Relaxed structures: CdHgZnS3

In CdHgZnS3, every S atom was replaced by Se or Te. Each began in the structure of CdHgZnS3, and the atoms and the lattice relaxed within its symmetry.

CdHgZnS3 (P3m1), relaxed in PBE+D3(BJ) (SIESTA):
{"group": "P3m1", "cell": {"a": 4.046, "c": 20.035}, "sites": [["Cd", "1a", 0, 0, 0.0091], ["Cd", "1b", "1/3", "2/3", 0.8357], ["Hg", "1c", "2/3", "1/3", 0.3348], ["Hg", "1c", "2/3", "1/3", 0.6616], ["S", "1a", 0, 0, 0.1357], ["S", "1a", 0, 0, 0.6121], ["S", "1b", "1/3", "2/3", 0.2853], ["S", "1b", "1/3", "2/3", 0.9617], ["S", "1c", "2/3", "1/3", 0.462], ["S", "1c", "2/3", "1/3", 0.7886], ["Zn", "1a", 0, 0, 0.4948], ["Zn", "1b", "1/3", "2/3", 0.1686]]}

CdHgZnSe3 (P3m1), relaxed in r2SCAN (VASP):
{"group": "P3m1", "cell": {"a": 4.229, "c": 20.937}, "sites": [["Cd", "1a", 0, 0, 0.0088], ["Cd", "1b", "1/3", "2/3", 0.8351], ["Hg", "1c", "2/3", "1/3", 0.3349], ["Hg", "1c", "2/3", "1/3", 0.6618], ["Se", "1a", 0, 0, 0.1356], ["Se", "1a", 0, 0, 0.6125], ["Se", "1b", "1/3", "2/3", 0.2857], ["Se", "1b", "1/3", "2/3", 0.9613], ["Se", "1c", "2/3", "1/3", 0.4618], ["Se", "1c", "2/3", "1/3", 0.7883], ["Zn", "1a", 0, 0, 0.4951], ["Zn", "1b", "1/3", "2/3", 0.169]]}

CdHgZnSe3 (P3m1), relaxed in PBE (VASP):
{"group": "P3m1", "cell": {"a": 4.284, "c": 21.158}, "sites": [["Cd", "1a", 0, 0, 0.0082], ["Cd", "1b", "1/3", "2/3", 0.8351], ["Hg", "1c", "2/3", "1/3", 0.3345], ["Hg", "1c", "2/3", "1/3", 0.6621], ["Se", "1a", 0, 0, 0.1351], ["Se", "1a", 0, 0, 0.6132], ["Se", "1b", "1/3", "2/3", 0.2858], ["Se", "1b", "1/3", "2/3", 0.9614], ["Se", "1c", "2/3", "1/3", 0.4618], ["Se", "1c", "2/3", "1/3", 0.7888], ["Zn", "1a", 0, 0, 0.4954], ["Zn", "1b", "1/3", "2/3", 0.1686]]}

CdHgZnSe3 (P3m1), relaxed in PBE+D3(BJ) (SIESTA):
{"group": "P3m1", "cell": {"a": 4.248, "c": 20.924}, "sites": [["Cd", "1a", 0, 0, 0.0084], ["Cd", "1b", "1/3", "2/3", 0.8356], ["Hg", "1c", "2/3", "1/3", 0.3344], ["Hg", "1c", "2/3", "1/3", 0.6618], ["Se", "1a", 0, 0, 0.1353], ["Se", "1a", 0, 0, 0.6134], ["Se", "1b", "1/3", "2/3", 0.286], ["Se", "1b", "1/3", "2/3", 0.9619], ["Se", "1c", "2/3", "1/3", 0.4619], ["Se", "1c", "2/3", "1/3", 0.7891], ["Zn", "1a", 0, 0, 0.4946], ["Zn", "1b", "1/3", "2/3", 0.1676]]}

CdHgZnTe3 (P3m1), relaxed in PBE (VASP):
{"group": "P3m1", "cell": {"a": 4.582, "c": 22.567}, "sites": [["Cd", "1a", 0, 0, 0.0072], ["Cd", "1b", "1/3", "2/3", 0.8343], ["Hg", "1c", "2/3", "1/3", 0.3342], ["Hg", "1c", "2/3", "1/3", 0.6621], ["Te", "1a", 0, 0, 0.1342], ["Te", "1a", 0, 0, 0.6151], ["Te", "1b", "1/3", "2/3", 0.2875], ["Te", "1b", "1/3", "2/3", 0.9609], ["Te", "1c", "2/3", "1/3", 0.461], ["Te", "1c", "2/3", "1/3", 0.7886], ["Zn", "1a", 0, 0, 0.4958], ["Zn", "1b", "1/3", "2/3", 0.169]]}

CdHgZnTe3 (P3m1), relaxed in PBE+D3(BJ) (SIESTA):
{"group": "P3m1", "cell": {"a": 4.532, "c": 22.308}, "sites": [["Cd", "1a", 0, 0, 0.0073], ["Cd", "1b", "1/3", "2/3", 0.8351], ["Hg", "1c", "2/3", "1/3", 0.3339], ["Hg", "1c", "2/3", "1/3", 0.6623], ["Te", "1a", 0, 0, 0.1342], ["Te", "1a", 0, 0, 0.6156], ["Te", "1b", "1/3", "2/3", 0.2874], ["Te", "1b", "1/3", "2/3", 0.9613], ["Te", "1c", "2/3", "1/3", 0.4607], ["Te", "1c", "2/3", "1/3", 0.7888], ["Zn", "1a", 0, 0, 0.4956], ["Zn", "1b", "1/3", "2/3", 0.1678]]}

CdHgZnSe3 (P3m1), held on the lattice of CdHgZnS3, relaxed in r2SCAN (VASP):
{"group": "P3m1", "cell": {"a": 4.039, "c": 20.066}, "sites": [["Cd", "1a", 0, 0, 0.011], ["Cd", "1b", "1/3", "2/3", 0.8363], ["Hg", "1c", "2/3", "1/3", 0.3361], ["Hg", "1c", "2/3", "1/3", 0.6623], ["Se", "1a", 0, 0, 0.1372], ["Se", "1a", 0, 0, 0.6104], ["Se", "1b", "1/3", "2/3", 0.2844], ["Se", "1b", "1/3", "2/3", 0.9618], ["Se", "1c", "2/3", "1/3", 0.4626], ["Se", "1c", "2/3", "1/3", 0.788], ["Zn", "1a", 0, 0, 0.4926], ["Zn", "1b", "1/3", "2/3", 0.1673]]}

CdHgZnSe3 (P3m1), held on the lattice of CdHgZnS3, relaxed in PBE (VASP):
{"group": "P3m1", "cell": {"a": 4.085, "c": 20.207}, "sites": [["Cd", "1a", 0, 0, 0.0103], ["Cd", "1b", "1/3", "2/3", 0.8361], ["Hg", "1c", "2/3", "1/3", 0.3357], ["Hg", "1c", "2/3", "1/3", 0.6622], ["Se", "1a", 0, 0, 0.1369], ["Se", "1a", 0, 0, 0.6111], ["Se", "1b", "1/3", "2/3", 0.2847], ["Se", "1b", "1/3", "2/3", 0.9619], ["Se", "1c", "2/3", "1/3", 0.4627], ["Se", "1c", "2/3", "1/3", 0.7885], ["Zn", "1a", 0, 0, 0.4929], ["Zn", "1b", "1/3", "2/3", 0.1671]]}

CdHgZnSe3 (P3m1), held on the lattice of CdHgZnS3, relaxed in PBE+D3(BJ) (SIESTA):
{"group": "P3m1", "cell": {"a": 4.046, "c": 20.037}, "sites": [["Cd", "1a", 0, 0, 0.0108], ["Cd", "1b", "1/3", "2/3", 0.8368], ["Hg", "1c", "2/3", "1/3", 0.336], ["Hg", "1c", "2/3", "1/3", 0.6621], ["Se", "1a", 0, 0, 0.1371], ["Se", "1a", 0, 0, 0.6106], ["Se", "1b", "1/3", "2/3", 0.2846], ["Se", "1b", "1/3", "2/3", 0.9624], ["Se", "1c", "2/3", "1/3", 0.4631], ["Se", "1c", "2/3", "1/3", 0.7887], ["Zn", "1a", 0, 0, 0.4917], ["Zn", "1b", "1/3", "2/3", 0.1662]]}
